Relaxed structures: BClBrI

Hydrostatic pressure was applied to BClBrI. The atoms and the lattice relaxed at each pressure.

BClBrI (P21/m), relaxed in rVV10 (our DFT code):
{"group": "P2_1/m", "cell": {"a": 6.434, "b": 6.796, "c": 6.506, "beta": 118.67}, "sites": [["B", "2e", 0.1462, 0.75, 0.3398], ["Br", "2e", 0.1722, 0.75, 0.0572], ["Cl", "2e", 0.1321, 0.25, 0.6745], ["I", "2e", 0.4613, 0.75, 0.6717]]}

BClBrI (P21/m), relaxed in SCAN+rVV10 (VASP):
{"group": "P2_1/m", "cell": {"a": 6.508, "b": 6.837, "c": 6.547, "beta": 119.07}, "sites": [["B", "2e", 0.149, 0.75, 0.3357], ["Br", "2e", 0.1739, 0.75, 0.0581], ["Cl", "2e", 0.1243, 0.25, 0.6801], ["I", "2e", 0.4586, 0.75, 0.6649]]}

BClBrI (P21/m), relaxed in LDA (SIESTA):
{"group": "P2_1/m", "cell": {"a": 6.271, "b": 6.571, "c": 6.36, "beta": 118.76}, "sites": [["B", "2e", 0.1478, 0.75, 0.3392], ["Br", "2e", 0.1729, 0.75, 0.0507], ["Cl", "2e", 0.1391, 0.25, 0.6748], ["I", "2e", 0.4689, 0.75, 0.675]]}

BClBrI (P21/m), at 1 GPa, relaxed in HSE06+D3 (VASP):
{"group": "P2_1/m", "cell": {"a": 6.42, "b": 6.833, "c": 6.433, "beta": 118.45}, "sites": [["B", "2e", 0.1482, 0.75, 0.3443], ["Br", "2e", 0.1695, 0.75, 0.0606], ["Cl", "2e", 0.1251, 0.25, 0.6651], ["I", "2e", 0.461, 0.75, 0.6713]]}

BClBrI (P21/m), at 1 GPa, relaxed in rVV10 (our DFT code):
{"group": "P2_1/m", "cell": {"a": 6.313, "b": 6.549, "c": 6.324, "beta": 118.57}, "sites": [["B", "2e", 0.3419, 0.25, 0.1457], ["Br", "2e", 0.0486, 0.25, 0.1676], ["Cl", "2e", 0.3335, 0.25, 0.8656], ["I", "2e", 0.3216, 0.75, 0.5308]]}

BClBrI (P21/m), at 1 GPa, relaxed in r2SCAN+D3(BJ) (our DFT code):
{"group": "P2_1/m", "cell": {"a": 6.335, "b": 6.617, "c": 6.379, "beta": 118.68}, "sites": [["B", "2e", 0.3422, 0.25, 0.1479], ["Br", "2e", 0.0516, 0.25, 0.1666], ["Cl", "2e", 0.3351, 0.25, 0.8726], ["I", "2e", 0.3255, 0.75, 0.5332]]}

BClBrI (P21/m), at 1 GPa, relaxed in SCAN+rVV10 (VASP):
{"group": "P2_1/m", "cell": {"a": 6.308, "b": 6.561, "c": 6.375, "beta": 118.95}, "sites": [["B", "2e", 0.3392, 0.25, 0.1467], ["Br", "2e", 0.0478, 0.25, 0.1655], ["Cl", "2e", 0.3313, 0.25, 0.8717], ["I", "2e", 0.3257, 0.75, 0.5329]]}

BClBrI (P21/m), at 1 GPa, relaxed in LDA (SIESTA):
{"group": "P2_1/m", "cell": {"a": 6.176, "b": 6.345, "c": 6.198, "beta": 118.7}, "sites": [["B", "2e", 0.3403, 0.25, 0.1469], ["Br", "2e", 0.0409, 0.25, 0.1675], ["Cl", "2e", 0.3329, 0.25, 0.8601], ["I", "2e", 0.3192, 0.75, 0.5247]]}

BClBrI (P21/m), at 2 GPa, relaxed in HSE06+D3 (VASP):
{"group": "P2_1/m", "cell": {"a": 6.277, "b": 6.582, "c": 6.281, "beta": 118.39}, "sites": [["B", "2e", 0.3432, 0.25, 0.1473], ["Br", "2e", 0.0523, 0.25, 0.1683], ["Cl", "2e", 0.3357, 0.25, 0.8694], ["I", "2e", 0.3245, 0.75, 0.5323]]}

BClBrI (P21/m), at 2 GPa, relaxed in rVV10 (our DFT code):
{"group": "P2_1/m", "cell": {"a": 6.197, "b": 6.392, "c": 6.247, "beta": 118.55}, "sites": [["B", "2e", 0.3418, 0.25, 0.145], ["Br", "2e", 0.0425, 0.25, 0.1655], ["Cl", "2e", 0.3362, 0.25, 0.863], ["I", "2e", 0.3184, 0.75, 0.5264]]}

BClBrI (P21/m), at 2 GPa, relaxed in r2SCAN+D3(BJ) (our DFT code):
{"group": "P2_1/m", "cell": {"a": 6.202, "b": 6.428, "c": 6.281, "beta": 118.64}, "sites": [["B", "2e", 0.3418, 0.25, 0.1468], ["Br", "2e", 0.0446, 0.25, 0.1645], ["Cl", "2e", 0.3373, 0.25, 0.8688], ["I", "2e", 0.3217, 0.75, 0.5283]]}

BClBrI (P21/m), at 2 GPa, relaxed in SCAN+rVV10 (VASP):
{"group": "P2_1/m", "cell": {"a": 6.173, "b": 6.383, "c": 6.286, "beta": 118.73}, "sites": [["B", "2e", 0.3441, 0.25, 0.1479], ["Br", "2e", 0.0453, 0.25, 0.1646], ["Cl", "2e", 0.3406, 0.25, 0.8713], ["I", "2e", 0.3184, 0.75, 0.5261]]}

BClBrI (P21/m), at 2 GPa, relaxed in LDA (SIESTA):
{"group": "P2_1/m", "cell": {"a": 6.06, "b": 6.201, "c": 6.137, "beta": 118.66}, "sites": [["B", "2e", 0.3414, 0.25, 0.1461], ["Br", "2e", 0.0354, 0.25, 0.1647], ["Cl", "2e", 0.3379, 0.25, 0.8587], ["I", "2e", 0.3152, 0.75, 0.5204]]}

BClBrI (P21/m), at 3 GPa, relaxed in HSE06+D3 (VASP):
{"group": "P2_1/m", "cell": {"a": 6.17, "b": 6.411, "c": 6.185, "beta": 118.41}, "sites": [["B", "2e", 0.3417, 0.25, 0.1468], ["Br", "2e", 0.0459, 0.25, 0.1678], ["Cl", "2e", 0.3356, 0.25, 0.8655], ["I", "2e", 0.3221, 0.75, 0.5275]]}

BClBrI (P21/m), at 3 GPa, relaxed in rVV10 (our DFT code):
{"group": "P2_1/m", "cell": {"a": 6.107, "b": 6.274, "c": 6.191, "beta": 118.54}, "sites": [["B", "2e", 0.3422, 0.25, 0.1444], ["Br", "2e", 0.0382, 0.25, 0.1639], ["Cl", "2e", 0.3389, 0.25, 0.8612], ["I", "2e", 0.3156, 0.75, 0.523]]}

BClBrI (P21/m), at 3 GPa, relaxed in r2SCAN+D3(BJ) (our DFT code):
{"group": "P2_1/m", "cell": {"a": 6.107, "b": 6.294, "c": 6.209, "beta": 118.63}, "sites": [["B", "2e", 0.3416, 0.25, 0.146], ["Br", "2e", 0.0397, 0.25, 0.1632], ["Cl", "2e", 0.3389, 0.25, 0.8659], ["I", "2e", 0.319, 0.75, 0.5248]]}

BClBrI (P21/m), at 3 GPa, relaxed in SCAN+rVV10 (VASP):
{"group": "P2_1/m", "cell": {"a": 6.103, "b": 6.261, "c": 6.196, "beta": 118.78}, "sites": [["B", "2e", 0.3394, 0.25, 0.1454], ["Br", "2e", 0.0385, 0.25, 0.1643], ["Cl", "2e", 0.3352, 0.25, 0.8649], ["I", "2e", 0.3197, 0.75, 0.5246]]}

BClBrI (P21/m), at 3 GPa, relaxed in LDA (SIESTA):
{"group": "P2_1/m", "cell": {"a": 5.982, "b": 6.091, "c": 6.081, "beta": 118.66}, "sites": [["B", "2e", 0.3408, 0.25, 0.145], ["Br", "2e", 0.0309, 0.25, 0.1635], ["Cl", "2e", 0.3392, 0.25, 0.8561], ["I", "2e", 0.3132, 0.75, 0.5178]]}
